Relaxed structures: AlB5N3P3

Hydrostatic pressure was applied to AlB5N3P3. The atoms and the lattice relaxed at each pressure.

AlB5N3P3 (Amm2), unstable to distortion according to a learned potential, relaxed in PBE+D3(BJ) (VASP):
{"group": "Amm2", "cell": {"a": 6.296, "b": 2.787, "c": 16.123}, "sites": [["Al", "2a", 0, 0, 0.6421], ["B", "2a", 0, 0, 0.3635], ["B", "2a", 0, 0, 0.9914], ["B", "2b", 0.5, 0, 0.3154], ["B", "2b", 0.5, 0, 0.6841], ["B", "2b", 0.5, 0, 0.9999], ["N", "2a", 0, 0, 0.531], ["N", "2a", 0, 0, 0.9013], ["N", "2b", 0.5, 0, 0.775], ["P", "2a", 0, 0, 0.2481], ["P", "2b", 0.5, 0, 0.115], ["P", "2b", 0.5, 0, 0.4332]]}

AlB5N3P3 (Amm2), unstable to distortion according to a learned potential, relaxed in r2SCAN+rVV10 (VASP):
{"group": "Amm2", "cell": {"a": 6.662, "b": 2.796, "c": 16.07}, "sites": [["Al", "2a", 0, 0, 0.6434], ["B", "2a", 0, 0, 0.3637], ["B", "2a", 0, 0, 0.9922], ["B", "2b", 0.5, 0, 0.3149], ["B", "2b", 0.5, 0, 0.6833], ["B", "2b", 0.5, 0, 0.9992], ["N", "2a", 0, 0, 0.5324], ["N", "2a", 0, 0, 0.9021], ["N", "2b", 0.5, 0, 0.774], ["P", "2a", 0, 0, 0.2478], ["P", "2b", 0.5, 0, 0.1145], ["P", "2b", 0.5, 0, 0.4327]]}

AlB5N3P3 (Amm2), at 1.5 GPa, relaxed in PBE+D3(BJ) (VASP):
{"group": "Amm2", "cell": {"a": 6.106, "b": 2.781, "c": 16.102}, "sites": [["Al", "2a", 0, 0, 0.3579], ["B", "2a", 0, 0, 0.0086], ["B", "2a", 0, 0, 0.6364], ["B", "2b", 0.5, 0, 0.0001], ["B", "2b", 0.5, 0, 0.316], ["B", "2b", 0.5, 0, 0.6847], ["N", "2a", 0, 0, 0.0988], ["N", "2a", 0, 0, 0.469], ["N", "2b", 0.5, 0, 0.2248], ["P", "2a", 0, 0, 0.7517], ["P", "2b", 0.5, 0, 0.5668], ["P", "2b", 0.5, 0, 0.8851]]}

AlB5N3P3 (Amm2), at 1.5 GPa, relaxed in r2SCAN+rVV10 (VASP):
{"group": "Amm2", "cell": {"a": 6.42, "b": 2.788, "c": 16.049}, "sites": [["Al", "2a", 0, 0, 0.3576], ["B", "2a", 0, 0, 0.0086], ["B", "2a", 0, 0, 0.637], ["B", "2b", 0.5, 0, 0.0001], ["B", "2b", 0.5, 0, 0.316], ["B", "2b", 0.5, 0, 0.6844], ["N", "2a", 0, 0, 0.0988], ["N", "2a", 0, 0, 0.4685], ["N", "2b", 0.5, 0, 0.225], ["P", "2a", 0, 0, 0.7528], ["P", "2b", 0.5, 0, 0.5665], ["P", "2b", 0.5, 0, 0.8848]]}

AlB5N3P3 (Amm2), at 3 GPa, relaxed in PBE+D3(BJ) (VASP):
{"group": "Amm2", "cell": {"a": 5.971, "b": 2.774, "c": 16.082}, "sites": [["Al", "2a", 0, 0, 0.642], ["B", "2a", 0, 0, 0.3637], ["B", "2a", 0, 0, 0.9914], ["B", "2b", 0.5, 0, 0.3152], ["B", "2b", 0.5, 0, 0.6839], ["B", "2b", 0.5, 0, 0.9999], ["N", "2a", 0, 0, 0.5309], ["N", "2a", 0, 0, 0.9012], ["N", "2b", 0.5, 0, 0.7753], ["P", "2a", 0, 0, 0.2484], ["P", "2b", 0.5, 0, 0.1149], ["P", "2b", 0.5, 0, 0.4331]]}

AlB5N3P3 (Amm2), at 3 GPa, relaxed in r2SCAN+rVV10 (VASP):
{"group": "Amm2", "cell": {"a": 6.24, "b": 2.781, "c": 16.031}, "sites": [["Al", "2a", 0, 0, 0.6421], ["B", "2a", 0, 0, 0.3629], ["B", "2a", 0, 0, 0.9912], ["B", "2b", 0.5, 0, 0.0001], ["B", "2b", 0.5, 0, 0.3157], ["B", "2b", 0.5, 0, 0.6841], ["N", "2a", 0, 0, 0.5312], ["N", "2a", 0, 0, 0.901], ["N", "2b", 0.5, 0, 0.7753], ["P", "2a", 0, 0, 0.2472], ["P", "2b", 0.5, 0, 0.1153], ["P", "2b", 0.5, 0, 0.4337]]}

AlB5N3P3 (Amm2), at 6 GPa, relaxed in PBE+D3(BJ) (VASP):
{"group": "Amm2", "cell": {"a": 5.778, "b": 2.763, "c": 16.043}, "sites": [["Al", "2a", 0, 0, 0.642], ["B", "2a", 0, 0, 0.3637], ["B", "2a", 0, 0, 0.9915], ["B", "2b", 0.5, 0, 0.3151], ["B", "2b", 0.5, 0, 0.684], ["B", "2b", 0.5, 0, 0.9999], ["N", "2a", 0, 0, 0.5309], ["N", "2a", 0, 0, 0.9011], ["N", "2b", 0.5, 0, 0.7754], ["P", "2a", 0, 0, 0.2486], ["P", "2b", 0.5, 0, 0.1147], ["P", "2b", 0.5, 0, 0.433]]}

AlB5N3P3 (Amm2), at 6 GPa, relaxed in r2SCAN+rVV10 (VASP):
{"group": "Amm2", "cell": {"a": 5.985, "b": 2.768, "c": 15.999}, "sites": [["Al", "2a", 0, 0, 0.6419], ["B", "2a", 0, 0, 0.3631], ["B", "2a", 0, 0, 0.9912], ["B", "2b", 0.5, 0, 0.0002], ["B", "2b", 0.5, 0, 0.3156], ["B", "2b", 0.5, 0, 0.684], ["N", "2a", 0, 0, 0.531], ["N", "2a", 0, 0, 0.9009], ["N", "2b", 0.5, 0, 0.7756], ["P", "2a", 0, 0, 0.2476], ["P", "2b", 0.5, 0, 0.1152], ["P", "2b", 0.5, 0, 0.4337]]}
